Relaxed structures: V3W5

In V3W5, every V atom was replaced by Cr, Nb or Ta. Each began in the structure of V3W5, and the atoms and the lattice relaxed within its symmetry.

V3W5 (Im-3m), relaxed in optB88-vdW (VASP):
{"group": "Im-3m", "cell": {"a": 6.21}, "sites": [["V", "6b", 0, 0, 0.5], ["W", "2a", 0, 0, 0], ["W", "8c", 0.25, 0.25, 0.25]]}

V3W5 (Im-3m), relaxed in rMS-RPBEl (VASP):
{"group": "Im-3m", "cell": {"a": 6.191}, "sites": [["V", "6b", 0, 0, 0.5], ["W", "2a", 0, 0, 0], ["W", "8c", 0.25, 0.25, 0.25]]}

V3W5 (Im-3m), relaxed in HSE12 (our DFT code):
{"group": "Im-3m", "cell": {"a": 6.169}, "sites": [["V", "6b", 0, 0, 0.5], ["W", "2a", 0, 0, 0], ["W", "8c", 0.25, 0.25, 0.25]]}

Cr3W5 (Im-3m), relaxed in PBEsol (our DFT code):
{"group": "Im-3m", "cell": {"a": 6.087}, "sites": [["Cr", "6b", 0, 0, 0.5], ["W", "2a", 0, 0, 0], ["W", "8c", 0.25, 0.25, 0.25]]}

Cr3W5 (Im-3m), relaxed in r2SCAN+rVV10 (our DFT code):
{"group": "Im-3m", "cell": {"a": 6.103}, "sites": [["Cr", "6b", 0, 0, 0.5], ["W", "2a", 0, 0, 0], ["W", "8c", 0.25, 0.25, 0.25]]}

Cr3W5 (Im-3m), relaxed in rMS-RPBEl (VASP):
{"group": "Im-3m", "cell": {"a": 6.109}, "sites": [["Cr", "6b", 0, 0, 0.5], ["W", "2a", 0, 0, 0], ["W", "8c", 0.25, 0.25, 0.25]]}

Cr3W5 (Im-3m), relaxed in HSE06 (our DFT code):
{"group": "Im-3m", "cell": {"a": 6.102}, "sites": [["Cr", "6b", 0, 0, 0.5], ["W", "2a", 0, 0, 0], ["W", "8c", 0.25, 0.25, 0.25]]}

Nb3W5 (Im-3m), relaxed in r2SCAN+rVV10 (our DFT code):
{"group": "Im-3m", "cell": {"a": 6.406}, "sites": [["Nb", "6b", 0, 0, 0.5], ["W", "2a", 0, 0, 0], ["W", "8c", 0.25, 0.25, 0.25]]}

Nb3W5 (Im-3m), relaxed in rMS-RPBEl (VASP):
{"group": "Im-3m", "cell": {"a": 6.407}, "sites": [["Nb", "6b", 0, 0, 0.5], ["W", "2a", 0, 0, 0], ["W", "8c", 0.25, 0.25, 0.25]]}

Ta3W5 (Im-3m), relaxed in optB88-vdW (VASP):
{"group": "Im-3m", "cell": {"a": 6.441}, "sites": [["Ta", "6b", 0, 0, 0.5], ["W", "2a", 0, 0, 0], ["W", "8c", 0.25, 0.25, 0.25]]}

Ta3W5 (Im-3m), relaxed in r2SCAN+rVV10 (our DFT code):
{"group": "Im-3m", "cell": {"a": 6.402}, "sites": [["Ta", "6b", 0, 0, 0.5], ["W", "2a", 0, 0, 0], ["W", "8c", 0.25, 0.25, 0.25]]}

Ta3W5 (Im-3m), relaxed in rMS-RPBEl (VASP):
{"group": "Im-3m", "cell": {"a": 6.403}, "sites": [["Ta", "6b", 0, 0, 0.5], ["W", "2a", 0, 0, 0], ["W", "8c", 0.25, 0.25, 0.25]]}

Ta3W5 (Im-3m), relaxed in HSE12 (our DFT code):
{"group": "Im-3m", "cell": {"a": 6.408}, "sites": [["Ta", "6b", 0, 0, 0.5], ["W", "2a", 0, 0, 0], ["W", "8c", 0.25, 0.25, 0.25]]}

Nb3W5 (Im-3m), held on the lattice of V3W5, relaxed in r2SCAN (our DFT code):
{"group": "Im-3m", "cell": {"a": 6.191}, "sites": [["Nb", "6b", 0, 0, 0.5], ["W", "2a", 0, 0, 0], ["W", "8c", 0.25, 0.25, 0.25]]}

Nb3W5 (Im-3m), held on the lattice of V3W5, relaxed in PBEsol (our DFT code):
{"group": "Im-3m", "cell": {"a": 6.159}, "sites": [["Nb", "6b", 0, 0, 0.5], ["W", "2a", 0, 0, 0], ["W", "8c", 0.25, 0.25, 0.25]]}

Nb3W5 (Im-3m), held on the lattice of V3W5, relaxed in r2SCAN+rVV10 (our DFT code):
{"group": "Im-3m", "cell": {"a": 6.176}, "sites": [["Nb", "6b", 0, 0, 0.5], ["W", "2a", 0, 0, 0], ["W", "8c", 0.25, 0.25, 0.25]]}

Nb3W5 (Im-3m), held on the lattice of V3W5, relaxed in rMS-RPBEl (VASP):
{"group": "Im-3m", "cell": {"a": 6.191}, "sites": [["Nb", "6b", 0, 0, 0.5], ["W", "2a", 0, 0, 0], ["W", "8c", 0.25, 0.25, 0.25]]}

Nb3W5 (Im-3m), held on the lattice of V3W5, relaxed in HSE06 (our DFT code):
{"group": "Im-3m", "cell": {"a": 6.173}, "sites": [["Nb", "6b", 0, 0, 0.5], ["W", "2a", 0, 0, 0], ["W", "8c", 0.25, 0.25, 0.25]]}
